Hexagonal ScPtNiGa from first principles

The starting structure is a calculated one from the Open Quantum Materials Database.

We optimised the atoms and lattice with plane-wave r2SCAN in our DFT code, keeping the symmetry. For comparison we relaxed it with the hybrid HSE06 (our DFT code) and PBEsol (our DFT code).

Computing times, on virtual CPUs of a shared AMD EPYC server
Method | k-points | One run
r2SCAN (our DFT code) | 10×10×4 | 57 s on 1 CPU
PBEsol (our DFT code) | 10×10×4 | 30 s on 1 CPU
r2SCAN+SOC (our DFT code) | 10×10×4 | 70 s on 2 CPUs
TM (VASP) | 10×10×4 | not given
HISS (our DFT code) | 8×8×3 | 55 s on 4 CPUs
HSE06 (our DFT code) | 8×8×3 | 45 s on 4 CPUs
PBEsol+DMFT (w2dynamics) | 12×12×6 | not given
One run is the wall time to compute the 8-atom cell from scratch, at fixed geometry with those k-points, plus any analysis of its bands, orbitals and charges, which differs between methods. DMFT's k-points and times are for primitive cells, which can have fewer atoms, and one run covers its bands and all the iterations of its loop.

The properties listed below are for a state with no moment on Ni. The resistivity is only the part that phonons cause in a perfect, ordered crystal, by the Boltzmann equation with harmonic phonons and no thermal expansion. In tests, half of 74 compounds measured 1.1 to 2 times r2SCAN's value, or 1.2 to 2.1 times PBEsol's, in part from their defects. A quarter measured more, carbides often several times as much, and a few about a third less than was computed. Spin-orbit coupling is left out, and can matter with Pt: in tests with Ta, W, Re, Ir and Pt, leaving it out put the resistivity 4 to 36% low. The mean over directions is the inverse of the mean conductivity, and is near a polycrystal's value. HSE06 tends to make a metal's bands too wide and its moments too large, so a GGA is often nearer to measurement.

The crystal is hexagonal (P-6m2). Its primitive cell in POSCAR format:
ScPtNiGa
1.0
4.1619 0 0
-2.0809 3.6043 0
0 0 8.3882
Sc Ni Ga Pt
2 2 2 2
Direct
0 0 0
0.3333 0.6667 0.5
0 0 0.3414
0 0 0.6586
0.6667 0.3333 0.2691
0.6667 0.3333 0.7309
0.3333 0.6667 0.1695
0.3333 0.6667 0.8305

At 0 K, r2SCAN finds no imaginary vibration in a supercell of 256 atoms.

Property | r2SCAN | HSE06 | PBEsol
Formation energy (eV/atom) | −0.851 | −0.911 | −0.815
Volume per atom (Å³) | 15.73 | 15.81 | 15.47
Resistivity from phonons at 300 K (mean over directions), in μΩ cm | 28.7 | n/a | 28.3
Bulk modulus (GPa) | n/a | n/a | 149

It has no band gap in r2SCAN. It has none in HISS or HSE06 either. Dynamical mean-field theory (PBEsol+DMFT in w2dynamics; U = 8.5 eV and J = 0.93 eV on Ni d) describes the paramagnet at 600 K. Such results depend on U and J. The paramagnet is a Fermi liquid. It has a mass enhancement of 1.1 and no large unscreened d moment.